Relaxed structures: Au5Ag

In Au5Ag, one Ag atom in 4 was replaced by Mg, Cu or Pt. All runs used one cell of 24 atoms, in which the atoms and the lattice relaxed.

Au5Ag (P4/mmm), relaxed in optPBE-vdW (VASP):
{"group": "P4/mmm", "cell": {"a": 2.969, "c": 12.401}, "sites": [["Ag", "1a", 0, 0, 0], ["Au", "1d", 0.5, 0.5, 0.5], ["Au", "2g", 0, 0, 0.3332], ["Au", "2h", 0.5, 0.5, 0.1654]]}

Au5Ag (P4/mmm), relaxed in r2SCAN+rVV10 (our DFT code):
{"group": "P4/mmm", "cell": {"a": 2.907, "c": 12.192}, "sites": [["Ag", "1a", 0, 0, 0], ["Au", "1d", 0.5, 0.5, 0.5], ["Au", "2g", 0, 0, 0.3331], ["Au", "2h", 0.5, 0.5, 0.1654]]}

Au5Ag (P4/mmm), relaxed in HSE06 (our DFT code):
{"group": "P4/mmm", "cell": {"a": 2.931, "c": 12.273}, "sites": [["Ag", "1a", 0, 0, 0], ["Au", "1d", 0.5, 0.5, 0.5], ["Au", "2g", 0, 0, 0.3336], ["Au", "2h", 0.5, 0.5, 0.1667]]}

Au5Ag (P4/mmm), relaxed in HISS (our DFT code):
{"group": "P4/mmm", "cell": {"a": 2.93, "c": 12.251}, "sites": [["Ag", "1a", 0, 0, 0], ["Au", "1d", 0.5, 0.5, 0.5], ["Au", "2g", 0, 0, 0.3337], ["Au", "2h", 0.5, 0.5, 0.167]]}

Mg substituting for Ag in Au5Ag (P4/mmm), 1 in 4, relaxed in r2SCAN (our DFT code):
{"group": "I4/mmm", "cell": {"a": 5.876, "c": 24.28}, "sites": [["Ag", "2b", 0, 0, 0.5], ["Ag", "4c", 0, 0.5, 0], ["Au", "4e", 0, 0, 0.1669], ["Au", "4e", 0, 0, 0.3335], ["Au", "8f", 0.25, 0.25, 0.25], ["Au", "8g", 0, 0.5, 0.1663], ["Au", "16m", 0.248, 0.248, 0.082], ["Mg", "2a", 0, 0, 0]]}

Mg substituting for Ag in Au5Ag (P4/mmm), 1 in 4, relaxed in PBEsol (our DFT code):
{"group": "I4/mmm", "cell": {"a": 5.804, "c": 24.144}, "sites": [["Ag", "2b", 0, 0, 0.5], ["Ag", "4c", 0, 0.5, 0], ["Au", "4e", 0, 0, 0.1666], ["Au", "4e", 0, 0, 0.3332], ["Au", "8f", 0.25, 0.25, 0.25], ["Au", "8g", 0, 0.5, 0.1663], ["Au", "16m", 0.2488, 0.2488, 0.0823], ["Mg", "2a", 0, 0, 0]]}

Mg substituting for Ag in Au5Ag (P4/mmm), 1 in 4, relaxed in optPBE-vdW (VASP):
{"group": "I4/mmm", "cell": {"a": 5.96, "c": 24.559}, "sites": [["Ag", "2b", 0, 0, 0.5], ["Ag", "4c", 0, 0.5, 0], ["Au", "4e", 0, 0, 0.167], ["Au", "4e", 0, 0, 0.3336], ["Au", "8f", 0.25, 0.25, 0.25], ["Au", "8g", 0, 0.5, 0.1662], ["Au", "16m", 0.2476, 0.2476, 0.0818], ["Mg", "2a", 0, 0, 0]]}

Mg substituting for Ag in Au5Ag (P4/mmm), 1 in 4, relaxed in r2SCAN+rVV10 (our DFT code):
{"group": "I4/mmm", "cell": {"a": 5.835, "c": 24.181}, "sites": [["Ag", "2b", 0, 0, 0.5], ["Ag", "4c", 0, 0.5, 0], ["Au", "4e", 0, 0, 0.1668], ["Au", "4e", 0, 0, 0.3334], ["Au", "8f", 0.25, 0.25, 0.25], ["Au", "8g", 0, 0.5, 0.1663], ["Au", "16m", 0.2482, 0.2482, 0.082], ["Mg", "2a", 0, 0, 0]]}

Mg substituting for Ag in Au5Ag (P4/mmm), 1 in 4, relaxed in HSE06 (our DFT code):
{"group": "I4/mmm", "cell": {"a": 5.878, "c": 24.36}, "sites": [["Ag", "2b", 0, 0, 0.5], ["Ag", "4c", 0, 0.5, 0], ["Au", "4e", 0, 0, 0.167], ["Au", "4e", 0, 0, 0.3332], ["Au", "8f", 0.25, 0.25, 0.25], ["Au", "8g", 0, 0.5, 0.1666], ["Au", "16m", 0.2482, 0.2482, 0.0826], ["Mg", "2a", 0, 0, 0]]}

Mg substituting for Ag in Au5Ag (P4/mmm), 1 in 4, relaxed in HISS (our DFT code):
{"group": "I4/mmm", "cell": {"a": 5.872, "c": 24.351}, "sites": [["Ag", "2b", 0, 0, 0.5], ["Ag", "4c", 0, 0.5, 0], ["Au", "4e", 0, 0, 0.167], ["Au", "4e", 0, 0, 0.3332], ["Au", "8f", 0.25, 0.25, 0.25], ["Au", "8g", 0, 0.5, 0.1666], ["Au", "16m", 0.2483, 0.2483, 0.0828], ["Mg", "2a", 0, 0, 0]]}

Cu substituting for Ag in Au5Ag (P4/mmm), 1 in 4, relaxed in r2SCAN (our DFT code):
{"group": "I4/mmm", "cell": {"a": 5.85, "c": 24.234}, "sites": [["Ag", "2b", 0, 0, 0.5], ["Ag", "4c", 0, 0.5, 0], ["Au", "4e", 0, 0, 0.1669], ["Au", "4e", 0, 0, 0.3358], ["Au", "8f", 0.25, 0.25, 0.25], ["Au", "8g", 0, 0.5, 0.1655], ["Au", "16m", 0.2454, 0.2454, 0.0806], ["Cu", "2a", 0, 0, 0]]}

Cu substituting for Ag in Au5Ag (P4/mmm), 1 in 4, relaxed in PBEsol (our DFT code):
{"group": "I4/mmm", "cell": {"a": 5.767, "c": 24.159}, "sites": [["Ag", "2b", 0, 0, 0.5], ["Ag", "4c", 0, 0.5, 0], ["Au", "4e", 0, 0, 0.1665], ["Au", "4e", 0, 0, 0.3354], ["Au", "8f", 0.25, 0.25, 0.25], ["Au", "8g", 0, 0.5, 0.1655], ["Au", "16m", 0.2462, 0.2462, 0.0807], ["Cu", "2a", 0, 0, 0]]}

Cu substituting for Ag in Au5Ag (P4/mmm), 1 in 4, relaxed in optPBE-vdW (VASP):
{"group": "I4/mmm", "cell": {"a": 5.941, "c": 24.481}, "sites": [["Ag", "2b", 0, 0, 0.5], ["Ag", "4c", 0, 0.5, 0], ["Au", "4e", 0, 0, 0.1669], ["Au", "4e", 0, 0, 0.3357], ["Au", "8f", 0.25, 0.25, 0.25], ["Au", "8g", 0, 0.5, 0.1655], ["Au", "16m", 0.2456, 0.2456, 0.0806], ["Cu", "2a", 0, 0, 0]]}

Cu substituting for Ag in Au5Ag (P4/mmm), 1 in 4, relaxed in r2SCAN+rVV10 (our DFT code):
{"group": "I4/mmm", "cell": {"a": 5.809, "c": 24.131}, "sites": [["Ag", "2b", 0, 0, 0.5], ["Ag", "4c", 0, 0.5, 0], ["Au", "4e", 0, 0, 0.1667], ["Au", "4e", 0, 0, 0.3357], ["Au", "8f", 0.25, 0.25, 0.25], ["Au", "8g", 0, 0.5, 0.1655], ["Au", "16m", 0.2457, 0.2457, 0.0806], ["Cu", "2a", 0, 0, 0]]}

Cu substituting for Ag in Au5Ag (P4/mmm), 1 in 4, relaxed in HSE06 (our DFT code):
{"group": "I4/mmm", "cell": {"a": 5.869, "c": 24.202}, "sites": [["Ag", "2b", 0, 0, 0.5], ["Ag", "4c", 0, 0.5, 0], ["Au", "4e", 0, 0, 0.1668], ["Au", "4e", 0, 0, 0.3352], ["Au", "8f", 0.25, 0.25, 0.25], ["Au", "8g", 0, 0.5, 0.1658], ["Au", "16m", 0.2461, 0.2461, 0.0814], ["Cu", "2a", 0, 0, 0]]}

Cu substituting for Ag in Au5Ag (P4/mmm), 1 in 4, relaxed in HISS (our DFT code):
{"group": "I4/mmm", "cell": {"a": 5.868, "c": 24.145}, "sites": [["Ag", "2b", 0, 0, 0.5], ["Ag", "4c", 0, 0.5, 0], ["Au", "4e", 0, 0, 0.1668], ["Au", "4e", 0, 0, 0.3351], ["Au", "8f", 0.25, 0.25, 0.25], ["Au", "8g", 0, 0.5, 0.1658], ["Au", "16m", 0.2462, 0.2462, 0.0815], ["Cu", "2a", 0, 0, 0]]}

Pt substituting for Ag in Au5Ag (P4/mmm), 1 in 4, relaxed in r2SCAN (our DFT code):
{"group": "I4/mmm", "cell": {"a": 5.847, "c": 24.425}, "sites": [["Ag", "2b", 0, 0, 0.5], ["Ag", "4c", 0, 0.5, 0], ["Au", "4e", 0, 0, 0.1674], ["Au", "4e", 0, 0, 0.336], ["Au", "8f", 0.25, 0.25, 0.25], ["Au", "8g", 0, 0.5, 0.1663], ["Au", "16m", 0.248, 0.248, 0.0818], ["Pt", "2a", 0, 0, 0]]}

Pt substituting for Ag in Au5Ag (P4/mmm), 1 in 4, relaxed in PBEsol (our DFT code):
{"group": "I4/mmm", "cell": {"a": 5.748, "c": 24.485}, "sites": [["Ag", "2b", 0, 0, 0.5], ["Ag", "4c", 0, 0.5, 0], ["Au", "4e", 0, 0, 0.167], ["Au", "4e", 0, 0, 0.3354], ["Au", "8f", 0.25, 0.25, 0.25], ["Au", "8g", 0, 0.5, 0.1662], ["Au", "16m", 0.2485, 0.2485, 0.0819], ["Pt", "2a", 0, 0, 0]]}

Pt substituting for Ag in Au5Ag (P4/mmm), 1 in 4, relaxed in optPBE-vdW (VASP):
{"group": "I4/mmm", "cell": {"a": 5.957, "c": 24.499}, "sites": [["Ag", "2b", 0, 0, 0.5], ["Ag", "4c", 0, 0.5, 0], ["Au", "4e", 0, 0, 0.1673], ["Au", "4e", 0, 0, 0.3359], ["Au", "8f", 0.25, 0.25, 0.25], ["Au", "8g", 0, 0.5, 0.1663], ["Au", "16m", 0.248, 0.248, 0.0818], ["Pt", "2a", 0, 0, 0]]}

Pt substituting for Ag in Au5Ag (P4/mmm), 1 in 4, relaxed in r2SCAN+rVV10 (our DFT code):
{"group": "I4/mmm", "cell": {"a": 5.801, "c": 24.377}, "sites": [["Ag", "2b", 0, 0, 0.5], ["Ag", "4c", 0, 0.5, 0], ["Au", "4e", 0, 0, 0.1671], ["Au", "4e", 0, 0, 0.3357], ["Au", "8f", 0.25, 0.25, 0.25], ["Au", "8g", 0, 0.5, 0.1663], ["Au", "16m", 0.2484, 0.2484, 0.0818], ["Pt", "2a", 0, 0, 0]]}

Pt substituting for Ag in Au5Ag (P4/mmm), 1 in 4, relaxed in HSE06 (our DFT code):
{"group": "I4/mmm", "cell": {"a": 5.891, "c": 24.165}, "sites": [["Ag", "2b", 0, 0, 0.5], ["Ag", "4c", 0, 0.5, 0], ["Au", "4e", 0, 0, 0.1674], ["Au", "4e", 0, 0, 0.3357], ["Au", "8f", 0.25, 0.25, 0.25], ["Au", "8g", 0, 0.5, 0.1664], ["Au", "16m", 0.2476, 0.2476, 0.0822], ["Pt", "2a", 0, 0, 0]]}

Pt substituting for Ag in Au5Ag (P4/mmm), 1 in 4, relaxed in HISS (our DFT code):
{"group": "I4/mmm", "cell": {"a": 5.886, "c": 24.136}, "sites": [["Ag", "2b", 0, 0, 0.5], ["Ag", "4c", 0, 0.5, 0], ["Au", "4e", 0, 0, 0.1674], ["Au", "4e", 0, 0, 0.3357], ["Au", "8f", 0.25, 0.25, 0.25], ["Au", "8g", 0, 0.5, 0.1664], ["Au", "16m", 0.2476, 0.2476, 0.0823], ["Pt", "2a", 0, 0, 0]]}
